Relaxed structures: TaB2

In TaB2, one Ta atom in 18 was replaced by Ni, Zn or Ga. All runs used one cell of 54 atoms, in which the atoms and the lattice relaxed.

TaB2 (P-3m1), relaxed in r2SCAN+rVV10:
{"group": "P-3m1", "cell": {"a": 3.084, "c": 3.305}, "sites": [["B", "2d", "1/3", "2/3", 0.5009], ["Ta", "1a", 0, 0, 0]]}

Ni substituting for Ta in TaB2 (P-3m1), 1 in 18, relaxed in r2SCAN:
54
Lattice="0.0123 5.3453 6.6018 -4.6364 2.6621 -6.6019 -4.6464 -2.6821 6.6008" pbc="T T T"
Ta -4.659 2.647 -3.285
B -7.735 0.871 -1.691
B -4.641 0.87 -1.669
B -6.193 1.761 -1.66
B -3.09 1.758 -1.668
B -6.189 3.549 -1.669
B -3.095 3.55 -1.663
B -4.644 4.449 -1.668
B -1.544 0.856 -1.642
B -4.653 6.239 -1.642
Ni -8.679 0.309 -0.003
Ta -4.633 2.662 -0.023
Ta -1.55 2.657 -0.014
Ta -3.094 5.333 -0.015
B -1.543 0.857 1.608
B -6.187 1.764 1.633
B -3.092 1.762 1.632
B -3.1 3.547 1.646
B -4.642 4.446 1.632
B -4.652 6.239 1.608
B -7.728 0.875 1.668
B -4.64 0.877 1.653
B -6.183 3.547 1.653
Ta -6.211 -0.025 3.282
Ta -3.121 -0.02 3.304
Ta -7.75 2.639 3.283
Ta -4.652 2.65 3.286
Ta -1.565 2.652 3.28
Ta -6.2 5.311 3.304
Ta -3.107 5.323 3.28
B -4.651 0.858 4.95
B -6.193 1.761 4.925
B -3.103 1.769 4.928
B -6.204 3.547 4.95
B -3.092 3.55 4.941
B -4.64 4.432 4.927
B -4.659 -0.941 4.971
B -7.765 4.44 4.97
B -1.536 4.449 4.966
Ta -3.06 0.049 6.592
Ta -4.644 2.654 6.603
Ta -1.541 2.681 6.588
Ta -6.105 5.329 6.591
Ta -3.069 5.329 6.588
B -4.658 -0.939 8.216
B -4.651 0.853 8.235
B -6.198 1.758 8.238
B -3.096 1.767 8.246
B -6.207 3.55 8.234
B -3.089 3.552 8.243
B -7.762 4.439 8.218
B -4.639 4.439 8.247
B -1.535 4.45 8.216
Ta -4.663 2.644 9.86

Ni substituting for Ta in TaB2 (P-3m1), 1 in 18, relaxed in PBEsol:
54
Lattice="0.0118 5.337 6.5561 -4.6294 2.6584 -6.5562 -4.639 -2.6776 6.5552" pbc="T T T"
Ta -4.65 2.645 -3.269
B -7.722 0.871 -1.677
B -4.634 0.87 -1.657
B -3.085 1.757 -1.655
B -6.179 3.544 -1.657
B -3.091 3.544 -1.652
B -4.637 4.443 -1.655
B -1.541 0.856 -1.63
B -6.183 1.759 -1.649
B -4.645 6.23 -1.63
Ni -8.694 0.288 -0.004
Ta -4.627 2.658 -0.022
Ta -1.547 2.653 -0.014
Ta -3.09 5.325 -0.015
B -4.633 0.876 1.64
B -1.54 0.857 1.597
B -6.178 1.762 1.621
B -3.087 1.759 1.621
B -6.174 3.542 1.64
B -3.094 3.542 1.634
B -4.635 4.44 1.621
B -4.644 6.231 1.597
B -7.716 0.875 1.654
Ta -6.199 -0.024 3.262
Ta -3.114 -0.019 3.278
Ta -7.736 2.638 3.262
Ta -4.643 2.648 3.265
Ta -1.56 2.649 3.258
Ta -6.189 5.305 3.278
Ta -3.101 5.317 3.257
B -4.65 -0.937 4.935
B -4.643 0.857 4.916
B -6.183 1.759 4.893
B -3.098 1.767 4.894
B -6.193 3.543 4.916
B -3.087 3.546 4.907
B -7.75 4.434 4.932
B -4.633 4.426 4.894
B -1.535 4.442 4.931
Ta -3.059 0.043 6.546
Ta -1.54 2.676 6.543
Ta -6.102 5.322 6.546
Ta -3.066 5.321 6.543
Ta -4.637 2.65 6.555
B -4.648 -0.934 8.161
B -4.643 0.854 8.178
B -6.187 1.756 8.182
B -3.093 1.764 8.189
B -6.196 3.545 8.178
B -3.085 3.547 8.186
B -7.747 4.434 8.164
B -4.632 4.432 8.189
B -1.534 4.443 8.159
Ta -4.654 2.642 9.798

Ni substituting for Ta in TaB2 (P-3m1), 1 in 18, relaxed in r2SCAN+rVV10:
54
Lattice="0.0121 5.3393 6.5876 -4.6308 2.6593 -6.5877 -4.6407 -2.6789 6.5867" pbc="T T T"
Ta -4.653 2.644 -3.279
B -7.726 0.87 -1.687
B -4.636 0.869 -1.665
B -6.185 1.759 -1.657
B -3.086 1.756 -1.664
B -6.182 3.546 -1.665
B -3.091 3.546 -1.66
B -4.638 4.445 -1.664
B -1.541 0.855 -1.637
B -4.647 6.233 -1.637
Ni -8.676 0.308 -0.004
Ta -4.627 2.659 -0.023
Ta -1.549 2.655 -0.014
Ta -3.091 5.326 -0.015
B -4.635 0.876 1.649
B -1.541 0.856 1.604
B -6.18 1.762 1.629
B -3.088 1.759 1.629
B -6.175 3.543 1.649
B -3.096 3.543 1.642
B -4.637 4.441 1.629
B -4.646 6.233 1.604
B -7.719 0.874 1.664
Ta -6.202 -0.025 3.276
Ta -3.117 -0.019 3.296
Ta -7.74 2.637 3.276
Ta -4.646 2.648 3.28
Ta -1.562 2.649 3.273
Ta -6.192 5.306 3.296
Ta -3.103 5.318 3.273
B -4.645 0.857 4.939
B -6.185 1.759 4.915
B -3.099 1.768 4.917
B -6.196 3.543 4.939
B -3.088 3.547 4.93
B -4.634 4.427 4.917
B -4.653 -0.939 4.96
B -7.755 4.435 4.959
B -1.533 4.445 4.957
Ta -3.057 0.048 6.577
Ta -4.639 2.651 6.589
Ta -1.54 2.677 6.574
Ta -6.1 5.323 6.577
Ta -3.067 5.323 6.574
B -4.652 -0.937 8.199
B -4.645 0.852 8.217
B -6.19 1.756 8.221
B -3.093 1.765 8.229
B -6.2 3.546 8.217
B -3.085 3.548 8.226
B -7.752 4.435 8.2
B -4.633 4.434 8.229
B -1.532 4.445 8.197
Ta -4.657 2.641 9.839

Zn substituting for Ta in TaB2 (P-3m1), 1 in 18, relaxed in r2SCAN:
{"group": "R-3m", "cell": {"a": 9.238, "c": 19.978}, "sites": [["B", "18h", 0.1097, 0.5549, 0.4164], ["B", "18h", 0.1104, 0.2207, 0.9166], ["B", "18h", 0.1104, 0.2208, 0.0833], ["B", "18h", 0.1105, 0.5553, 0.2504], ["B", "18h", 0.1106, 0.5553, 0.9167], ["B", "18h", 0.1109, 0.2219, 0.4173], ["Ta", "3b", 0, 0, 0.5], ["Ta", "6c", 0, 0, 0.1693], ["Ta", "6c", 0, 0, 0.3332], ["Ta", "18f", 0, 0.3344, 0], ["Ta", "18g", 0, 0.3324, 0.5], ["Zn", "3a", 0, 0, 0]]}

Zn substituting for Ta in TaB2 (P-3m1), 1 in 18, relaxed in PBEsol:
{"group": "R-3m", "cell": {"a": 9.226, "c": 19.833}, "sites": [["B", "18h", 0.1099, 0.5549, 0.4164], ["B", "18h", 0.1104, 0.2209, 0.9166], ["B", "18h", 0.1105, 0.2209, 0.0834], ["B", "18h", 0.1105, 0.5553, 0.2504], ["B", "18h", 0.1107, 0.5553, 0.9167], ["B", "18h", 0.111, 0.2219, 0.4172], ["Ta", "3b", 0, 0, 0.5], ["Ta", "6c", 0, 0, 0.169], ["Ta", "6c", 0, 0, 0.3333], ["Ta", "18f", 0, 0.3342, 0], ["Ta", "18g", 0, 0.3326, 0.5], ["Zn", "3a", 0, 0, 0]]}

Zn substituting for Ta in TaB2 (P-3m1), 1 in 18, relaxed in r2SCAN+rVV10:
{"group": "R-3m", "cell": {"a": 9.228, "c": 19.93}, "sites": [["B", "18h", 0.1097, 0.5549, 0.4164], ["B", "18h", 0.1103, 0.2207, 0.9166], ["B", "18h", 0.1104, 0.2207, 0.0833], ["B", "18h", 0.1105, 0.5553, 0.2504], ["B", "18h", 0.1106, 0.5553, 0.9167], ["B", "18h", 0.1109, 0.2219, 0.4172], ["Ta", "3b", 0, 0, 0.5], ["Ta", "6c", 0, 0, 0.1693], ["Ta", "6c", 0, 0, 0.3331], ["Ta", "18f", 0, 0.3344, 0], ["Ta", "18g", 0, 0.3325, 0.5], ["Zn", "3a", 0, 0, 0]]}

Ga substituting for Ta in TaB2 (P-3m1), 1 in 18, relaxed in r2SCAN:
{"group": "R-3m", "cell": {"a": 9.238, "c": 20.032}, "sites": [["B", "18h", 0.1093, 0.5547, 0.4164], ["B", "18h", 0.1102, 0.2204, 0.9167], ["B", "18h", 0.1102, 0.5551, 0.2503], ["B", "18h", 0.1102, 0.2205, 0.0833], ["B", "18h", 0.1105, 0.5552, 0.9164], ["B", "18h", 0.1109, 0.2219, 0.4173], ["Ga", "3a", 0, 0, 0], ["Ta", "3b", 0, 0, 0.5], ["Ta", "6c", 0, 0, 0.1698], ["Ta", "6c", 0, 0, 0.3331], ["Ta", "18f", 0, 0.3363, 0], ["Ta", "18g", 0, 0.3318, 0.5]]}

Ga substituting for Ta in TaB2 (P-3m1), 1 in 18, relaxed in PBEsol:
{"group": "R-3m", "cell": {"a": 9.229, "c": 19.882}, "sites": [["B", "18h", 0.1096, 0.5548, 0.4164], ["B", "18h", 0.1103, 0.5552, 0.2503], ["B", "18h", 0.1104, 0.2207, 0.9166], ["B", "18h", 0.1104, 0.2208, 0.0834], ["B", "18h", 0.1106, 0.5553, 0.9165], ["B", "18h", 0.111, 0.2219, 0.4173], ["Ga", "3a", 0, 0, 0], ["Ta", "3b", 0, 0, 0.5], ["Ta", "6c", 0, 0, 0.1694], ["Ta", "6c", 0, 0, 0.3332], ["Ta", "18f", 0, 0.3361, 0], ["Ta", "18g", 0, 0.332, 0.5]]}

Ga substituting for Ta in TaB2 (P-3m1), 1 in 18, relaxed in r2SCAN+rVV10:
{"group": "R-3m", "cell": {"a": 9.229, "c": 19.981}, "sites": [["B", "18h", 0.1093, 0.5547, 0.4164], ["B", "18h", 0.1102, 0.2203, 0.9168], ["B", "18h", 0.1102, 0.2204, 0.0833], ["B", "18h", 0.1102, 0.5551, 0.2503], ["B", "18h", 0.1105, 0.5552, 0.9164], ["B", "18h", 0.1109, 0.2219, 0.4173], ["Ga", "3a", 0, 0, 0], ["Ta", "3b", 0, 0, 0.5], ["Ta", "6c", 0, 0, 0.1698], ["Ta", "6c", 0, 0, 0.333], ["Ta", "18f", 0, 0.3363, 0], ["Ta", "18g", 0, 0.3319, 0.5]]}
